Relaxed structures: TiSnO4

In TiSnO4, every Sn atom was replaced by C or Ge. Each began in the structure of TiSnO4, and the atoms and the lattice relaxed within its symmetry.

TiGeO4 (P63mc), relaxed in PBEsol (VASP):
{"group": "P6_3mc", "cell": {"a": 5.771, "c": 9.416}, "sites": [["Ge", "2b", "1/3", "2/3", 0.0624], ["O", "2b", "1/3", "2/3", 0.247], ["O", "6c", 0.0054, 0.5027, 0.001], ["Ti", "2b", "1/3", "2/3", 0.4376]]}

TiGeO4 (P63mc), held on the lattice of TiSnO4, relaxed in PBEsol (VASP):
{"group": "P6_3mc", "cell": {"a": 6.088, "c": 9.933}, "sites": [["Ge", "2b", "1/3", "2/3", 0.0624], ["O", "2b", "1/3", "2/3", 0.2472], ["O", "6c", 0.0051, 0.5026, 0.0009], ["Ti", "2b", "1/3", "2/3", 0.4376]]}
